Relaxed structures: Co2PtNiAl4

Films of Co2PtNiAl4 with (110) faces were cut to different thicknesses. Each has the bulk's composition, and bare surfaces. Indices refer to the conventional cell of the ordered crystal (P4/mmm). The in-plane lattice was held at the bulk's, and all atoms relaxed.

Co2PtNiAl4 (P4/mmm), relaxed in PBEsol (VASP):
{"group": "P4/mmm", "cell": {"a": 2.814, "c": 12.264}, "sites": [["Al", "2g", 0, 0, 0.1202], ["Al", "2g", 0, 0, 0.3543], ["Co", "2h", 0.5, 0.5, 0.2373], ["Ni", "1c", 0.5, 0.5, 0], ["Pt", "1d", 0.5, 0.5, 0.5]]}

The (110) surface of Co2PtNiAl4 (P4/mmm), 4.0 Å film, relaxed in PBEsol (VASP):
16
Lattice="12.2625 0 0 0 3.9795 0 0 0 14.9879" pbc="T T F"
Pt 6.131 0 6.431
Al 4.503 1.99 6.434
Al 7.76 1.99 6.434
Al 1.573 1.99 6.485
Al 10.689 1.99 6.485
Ni 0 0 6.613
Co 3.059 0 6.556
Co 9.204 0 6.556
Ni 0 1.99 8.375
Co 3.059 1.99 8.431
Co 9.204 1.99 8.431
Al 1.573 0 8.503
Al 10.689 0 8.503
Al 4.503 0 8.554
Al 7.76 0 8.554
Pt 6.131 1.99 8.557

The (110) surface of Co2PtNiAl4 (P4/mmm), 6.0 Å film, relaxed in PBEsol (VASP):
24
Lattice="12.2625 0 0 0 3.9795 0 0 0 16.9758" pbc="T T F"
Al 4.472 1.99 6.326
Al 7.791 1.99 6.326
Pt 6.131 0 6.467
Al 1.548 1.99 6.472
Al 10.715 1.99 6.472
Co 3.036 0 6.587
Co 9.226 0 6.587
Ni 0 0 6.68
Al 1.588 0 8.488
Al 4.477 0 8.488
Al 7.786 0 8.488
Al 10.675 0 8.488
Ni 0 1.99 8.488
Co 3.075 1.99 8.488
Pt 6.131 1.99 8.488
Co 9.187 1.99 8.488
Ni 0 0 10.296
Co 3.036 0 10.389
Co 9.226 0 10.389
Pt 6.131 0 10.509
Al 1.548 1.99 10.504
Al 10.715 1.99 10.504
Al 4.472 1.99 10.65
Al 7.791 1.99 10.65

The (110) surface of Co2PtNiAl4 (P4/mmm), 8.0 Å film, relaxed in PBEsol (VASP):
32
Lattice="12.2625 0 0 0 3.9795 0 0 0 18.9637" pbc="T T F"
Al 4.464 1.99 6.303
Al 7.799 1.99 6.303
Pt 6.131 0 6.458
Al 1.519 1.99 6.467
Al 10.743 1.99 6.467
Co 2.995 0 6.568
Co 9.267 0 6.568
Ni 0 0 6.678
Al 4.443 0 8.432
Al 7.819 0 8.432
Al 1.571 0 8.495
Al 10.692 0 8.495
Ni 0 1.99 8.543
Co 3.045 1.99 8.507
Pt 6.131 1.99 8.501
Co 9.217 1.99 8.507
Ni 0 0 10.421
Co 3.045 0 10.457
Pt 6.131 0 10.463
Co 9.217 0 10.457
Al 1.571 1.99 10.469
Al 4.443 1.99 10.532
Al 7.819 1.99 10.532
Al 10.692 1.99 10.469
Ni 0 1.99 12.286
Co 2.995 1.99 12.396
Co 9.267 1.99 12.396
Al 1.519 0 12.497
Al 10.743 0 12.497
Pt 6.131 1.99 12.506
Al 4.464 0 12.66
Al 7.799 0 12.66

The (110) surface of Co2PtNiAl4 (P4/mmm), 9.9 Å film, relaxed in PBEsol (VASP):
40
Lattice="12.2625 0 0 0 3.9795 0 0 0 20.9515" pbc="T T F"
Al 4.448 1.99 6.318
Al 7.814 1.99 6.318
Al 1.509 1.99 6.429
Al 10.753 1.99 6.429
Pt 6.131 0 6.495
Ni 0 0 6.637
Co 2.958 0 6.574
Co 9.305 0 6.574
Al 4.414 0 8.431
Al 7.848 0 8.431
Al 1.532 0 8.486
Al 10.73 0 8.486
Ni 0 1.99 8.529
Co 2.986 1.99 8.503
Pt 6.131 1.99 8.523
Co 9.277 1.99 8.503
Ni 0 0 10.476
Co 2.976 0 10.476
Pt 6.131 0 10.476
Co 9.286 0 10.476
Al 1.53 1.99 10.476
Al 4.384 1.99 10.476
Al 7.878 1.99 10.476
Al 10.732 1.99 10.476
Ni 0 1.99 12.423
Co 2.986 1.99 12.449
Pt 6.131 1.99 12.428
Co 9.277 1.99 12.449
Al 1.532 0 12.465
Al 4.414 0 12.521
Al 7.848 0 12.521
Al 10.73 0 12.465
Ni 0 0 14.315
Co 2.958 0 14.377
Co 9.305 0 14.377
Pt 6.131 0 14.457
Al 1.509 1.99 14.523
Al 10.753 1.99 14.523
Al 4.448 1.99 14.634
Al 7.814 1.99 14.634
